Relaxed structures: Ba2Zn3In4Sn

The amount of Sr in Ba2Zn3In4Sn was varied, by putting it in place of one Ba atom in cells of 50 and 20 atoms. In each cell the atoms and the lattice relaxed.

Ba2Zn3In4Sn (P-4m2), relaxed in r2SCAN+SOC:
{"group": "P-4m2", "cell": {"a": 4.777, "c": 11.705}, "sites": [["Ba", "2g", 0, 0.5, 0.7485], ["In", "1c", 0.5, 0.5, 0.5], ["In", "1d", 0, 0, 0.5], ["In", "2g", 0, 0.5, 0.1414], ["Sn", "1b", 0.5, 0.5, 0], ["Zn", "1a", 0, 0, 0], ["Zn", "2g", 0, 0.5, 0.3715]]}

Ba2Zn3In4Sn (P-4m2), relaxed in HSE06:
{"group": "P-4m2", "cell": {"a": 4.785, "c": 11.846}, "sites": [["Ba", "2g", 0, 0.5, 0.7497], ["In", "1c", 0.5, 0.5, 0.5], ["In", "1d", 0, 0, 0.5], ["In", "2g", 0, 0.5, 0.1406], ["Sn", "1b", 0.5, 0.5, 0], ["Zn", "1a", 0, 0, 0], ["Zn", "2g", 0, 0.5, 0.3692]]}

Sr substituting for Ba in Ba2Zn3In4Sn (P-4m2), 10% Sr, relaxed in r2SCAN:
50
Lattice="9.5285 -4.7637 0 4.7687 9.5364 0 0 0 11.6944" pbc="T T T"
Sn 7.155 -2.403 0.008
Zn 4.748 0.006 0.008
Zn 9.547 -0.001 0.008
Sn 2.383 2.385 0.016
Sn 7.14 2.408 0.008
Sn 11.931 2.385 0.003
Zn 9.532 4.771 0.012
Sn 7.133 7.157 0.003
In 7.148 0.003 1.629
In 2.345 -0.016 1.656
In 11.941 4.748 1.658
In 2.422 4.785 1.656
In 7.123 4.794 1.658
Ba 9.533 -2.375 2.934
Ba 4.762 2.38 2.934
Ba 9.533 2.391 2.928
Ba 9.531 7.151 2.928
Sr 4.768 7.153 2.967
Zn 2.372 -0.01 4.335
Zn 7.148 0.003 4.332
Zn 2.395 4.779 4.335
Zn 7.138 4.784 4.335
Zn 11.926 4.758 4.335
In 7.148 -2.386 5.838
In 4.76 -0.004 5.842
In 9.535 0.009 5.842
In 2.383 2.385 5.838
In 7.147 2.391 5.838
In 11.929 2.387 5.841
In 4.765 4.786 5.841
In 9.532 4.771 5.839
In 7.135 7.154 5.841
In 4.77 9.519 5.841
Zn 9.529 -2.381 7.349
Zn 4.766 2.386 7.349
Zn 9.532 2.39 7.355
Zn 4.768 7.153 7.364
Zn 9.532 7.152 7.355
Ba 2.386 0 8.754
Ba 7.148 0.003 8.759
Ba 11.909 0.006 8.754
Ba 7.15 4.77 8.751
Ba 11.914 4.772 8.751
In 4.768 7.153 10.039
In 4.765 -2.383 10.062
In 9.535 -2.387 10.053
In 4.76 2.393 10.053
In 9.53 2.389 10.062
Zn 4.771 4.789 11.69
Zn 4.764 9.516 11.69

Sr substituting for Ba in Ba2Zn3In4Sn (P-4m2), 10% Sr, relaxed in PBEsol:
50
Lattice="9.4402 -4.7215 0 4.7235 9.4499 0 0 0 11.5152" pbc="T T T"
Sn 7.085 -2.379 0.008
Zn 4.707 -0.003 0.008
Zn 9.455 0.007 0.008
Sn 2.361 2.363 0.016
Sn 7.078 2.383 0.008
Sn 11.818 2.364 0
Zn 9.443 4.727 0.012
Sn 7.068 7.09 0
In 2.328 -0.015 1.637
In 7.081 0.002 1.615
In 2.395 4.74 1.637
In 7.059 4.747 1.641
In 11.827 4.707 1.641
Ba 9.444 -2.355 2.89
Ba 4.718 2.359 2.89
Ba 9.446 2.369 2.886
Sr 4.723 7.088 2.923
Ba 9.44 7.085 2.886
Zn 2.354 -0.006 4.276
Zn 7.081 0.002 4.271
Zn 2.368 4.732 4.276
Zn 7.074 4.733 4.279
Zn 11.812 4.721 4.279
In 2.361 2.363 5.749
In 7.082 -2.362 5.751
In 4.718 -0.002 5.753
In 9.445 0.006 5.753
In 7.081 2.366 5.751
In 11.815 2.365 5.751
In 4.72 4.737 5.755
In 9.443 4.727 5.752
In 7.071 7.089 5.751
In 4.726 9.439 5.755
Zn 9.44 -2.358 7.235
Zn 4.722 2.362 7.235
Zn 9.444 2.366 7.235
Zn 4.723 7.088 7.237
Zn 9.441 7.088 7.235
Ba 2.362 -0.001 8.618
Ba 7.081 0.002 8.623
Ba 11.8 0.005 8.618
Ba 7.081 4.726 8.615
Ba 11.805 4.728 8.615
In 9.446 -2.361 9.893
In 4.717 2.365 9.893
In 9.442 2.369 9.895
In 4.723 7.088 9.872
In 9.444 7.085 9.895
Zn 4.725 4.746 11.508
Zn 4.72 9.429 11.508

Sr substituting for Ba in Ba2Zn3In4Sn (P-4m2), 10% Sr, relaxed in HSE06:
50
Lattice="9.5143 -4.7528 0 4.7634 9.5181 0 0 0 11.8733" pbc="T T T"
Sn 7.141 -2.396 0.009
Zn 4.746 -0.002 0.008
Zn 9.529 0.009 0.008
Sn 2.38 2.38 0.017
Sn 7.134 2.403 0.009
Zn 9.519 4.763 0.013
In 2.345 -0.017 1.676
In 7.138 0.004 1.653
In 11.925 4.739 1.677
In 2.416 4.777 1.676
In 7.114 4.787 1.677
Ba 9.519 -2.37 2.965
Ba 4.756 2.378 2.965
Ba 9.52 2.388 2.961
Sr 4.762 7.139 3.007
Ba 9.518 7.137 2.961
Zn 2.369 -0.009 4.369
Zn 7.138 0.004 4.367
Zn 2.392 4.769 4.369
Zn 7.128 4.772 4.369
Zn 11.911 4.754 4.369
In 7.139 -2.379 5.927
In 4.752 -0.003 5.932
In 9.523 0.01 5.932
In 2.38 2.38 5.927
In 7.136 2.387 5.927
In 11.909 2.386 5.932
In 4.759 4.772 5.936
In 9.519 4.763 5.928
In 7.129 7.139 5.932
In 4.766 9.506 5.936
Zn 9.516 -2.371 7.498
Zn 4.759 2.379 7.498
Zn 9.517 2.386 7.498
Zn 4.762 7.139 7.502
Zn 9.521 7.139 7.498
Ba 2.383 -0.001 8.903
Ba 7.138 0.004 8.906
Ba 11.892 0.008 8.903
Ba 7.139 4.76 8.9
Ba 11.9 4.766 8.9
In 9.521 -2.377 10.215
In 4.754 2.385 10.215
In 9.517 2.387 10.215
In 4.762 7.139 10.192
In 9.522 7.138 10.215
Sn 11.912 2.382 11.87
Zn 4.764 4.782 11.864
Sn 7.126 7.144 11.87
Zn 4.761 9.497 11.864

Sr substituting for Ba in Ba2Zn3In4Sn (P-4m2), 25% Sr, relaxed in r2SCAN (doubtful: the k-mesh, or the interpolation on it, may be too coarse):
20
Lattice="4.7245 -4.7169 0 -4.7245 -4.7169 0 0 4.7169 -11.7702" pbc="T T T"
Zn 0 0.015 -11.755
Sn -2.354 2.358 -11.758
Sn 2.354 2.358 -11.758
Zn 0 4.702 -11.755
In -2.362 0 -10.078
In 2.362 0 -10.078
Ba 0 -2.358 -8.812
Sr 0 2.358 -8.793
Zn -2.362 0 -7.414
Zn 2.362 0 -7.414
In 0 -4.731 -5.903
In -2.376 -2.358 -5.901
In 2.376 -2.358 -5.901
In 0 0.014 -5.903
Zn 0 -7.075 -4.357
Zn 0 -2.358 -4.382
Ba -2.362 -4.717 -2.969
Ba 2.362 -4.717 -2.969
In 0 -7.075 -1.661
In 0 -2.358 -1.68

Sr substituting for Ba in Ba2Zn3In4Sn (P-4m2), 25% Sr, relaxed in PBEsol (doubtful: the k-mesh, or the interpolation on it, may be too coarse):
20
Lattice="4.674 -4.6654 0 -4.674 -4.6654 0 0 4.6654 -11.6352" pbc="T T T"
Zn 0 0.011 -11.624
Sn -2.332 2.333 -11.626
Sn 2.332 2.333 -11.626
Zn 0 4.655 -11.624
In -2.337 0 -9.95
In 2.337 0 -9.95
Ba 0 -2.333 -8.708
Sr 0 2.333 -8.685
Zn -2.337 0 -7.322
Zn 2.337 0 -7.322
In 0 -4.675 -5.832
In -2.346 -2.333 -5.83
In 2.346 -2.333 -5.83
In 0 0.009 -5.832
Zn 0 -6.998 -4.315
Zn 0 -2.333 -4.33
Ba -2.337 -4.665 -2.939
Ba 2.337 -4.665 -2.939
In 0 -6.998 -1.663
In 0 -2.333 -1.675

Sr substituting for Ba in Ba2Zn3In4Sn (P-4m2), 25% Sr, relaxed in r2SCAN+SOC (doubtful: the k-mesh, or the interpolation on it, may be too coarse):
20
Lattice="4.721 -4.7139 0 -4.721 -4.7139 0 0 4.7139 -11.7702" pbc="T T T"
Zn 0 0.015 -11.755
Sn -2.353 2.357 -11.758
Sn 2.353 2.357 -11.758
Zn 0 4.699 -11.755
In -2.36 0 -10.078
In 2.36 0 -10.078
Ba 0 -2.357 -8.811
Sr 0 2.357 -8.792
Zn -2.36 0 -7.415
Zn 2.36 0 -7.415
In 0 -4.727 -5.902
In -2.374 -2.357 -5.902
In 2.374 -2.357 -5.902
In 0 0.013 -5.902
Zn 0 -7.071 -4.356
Zn 0 -2.357 -4.381
Ba -2.36 -4.714 -2.97
Ba 2.36 -4.714 -2.97
In 0 -7.071 -1.662
In 0 -2.357 -1.68

Sr substituting for Ba in Ba2Zn3In4Sn (P-4m2), 25% Sr, relaxed in HSE06 (doubtful: the k-mesh, or the interpolation on it, may be too coarse):
20
Lattice="4.7223 -4.7165 0 -4.7223 -4.7165 0 0 4.7165 -11.9336" pbc="T T T"
Sn -2.36 -2.358 -11.922
Sn 2.36 -2.358 -11.922
Zn 0 0.006 -11.927
Zn 0 4.71 -11.927
In -2.361 0 -10.223
In 2.361 0 -10.223
Ba 0 -2.358 -8.938
Sr 0 2.358 -8.908
Zn -2.361 0 -7.541
Zn 2.361 0 -7.541
In 0 -4.722 -5.982
In -2.367 -2.358 -5.981
In 2.367 -2.358 -5.981
In 0 0.006 -5.982
Zn 0 -7.075 -4.403
Zn 0 -2.358 -4.406
Ba -2.361 -4.716 -3.005
Ba 2.361 -4.716 -3.005
In 0 -7.075 -1.694
In 0 -2.358 -1.691
